MgYSc2O (P4/mmm)

The starting structure is a calculated one from the Alexandria database (agm001615855).

We optimised the atoms and lattice with plane-wave r2SCAN in our DFT code, keeping the symmetry. For comparison we relaxed it with PBEsol (our DFT code).

Computing times, on virtual CPUs of a shared AMD EPYC server
Method | k-points | One run
r2SCAN (our DFT code) | 8×8×7 | 26 s on 1 CPU
PBEsol (our DFT code) | 8×8×7 | 18 s on 1 CPU
SCAN (VASP) | 8×8×7 | not given
MS-PBEl (VASP) | 8×8×7 | not given
HSE06 (our DFT code) | 7×7×6 | 42 s on 2 CPUs
HSEsol (our DFT code) | 7×7×6 | 38 s on 2 CPUs
One run is the wall time to compute the 5-atom cell from scratch, at fixed geometry with those k-points, plus any analysis of its bands, orbitals and charges, which differs between methods.

The plasma energy is the unscreened one, from the bands' slopes on the Fermi surface, which was sampled on a fine grid of its own, and not on the k-mesh. It is not the plasmon's energy, which is shifted by transitions between bands. Among metals that have been measured, Drude fits to optical data mostly come within 10% of such values for simple and noble metals. They are up to about 40% lower for transition metals and their compounds, and lower still for strongly correlated ones. The mean over directions is a root mean square. The resistivity is only the part that phonons cause in a perfect, ordered crystal, by the Boltzmann equation with harmonic phonons and no thermal expansion. In tests, half of 74 compounds measured 1.1 to 2 times r2SCAN's value, or 1.2 to 2.1 times PBEsol's, in part from their defects. A quarter measured more, carbides often several times as much, and a few about a third less than was computed. Oxides are less sure: in IrO₂, both functionals give only about a quarter of a clean crystal's value. The mean over directions is the inverse of the mean conductivity, and is near a polycrystal's value.

The crystal is tetragonal (P4/mmm). Its primitive cell in extended XYZ format, in Å:
5
Lattice="4.5209 0 0 0 4.5209 0 0 0 4.7765" pbc="T T T"
O 0 0 2.388
Mg 2.26 2.26 0
Sc 0 2.26 2.388
Sc 2.26 0 2.388
Y 0 0 0

Property | r2SCAN | PBEsol
Formation energy (eV/atom) | −1.320 | −1.269
Volume per atom (Å³) | 19.53 | 18.96
Resistivity from phonons at 300 K (mean over directions), in μΩ cm | 35.0 | 33.1
Drude plasma energy (mean over directions), in eV | 2.93 | 2.95

It has no band gap in r2SCAN, and the states at the Fermi level are mainly Sc d and Y d. It has none in HSE06 or HSEsol either.

At 0 K, r2SCAN finds no imaginary vibration in a supercell of 135 atoms.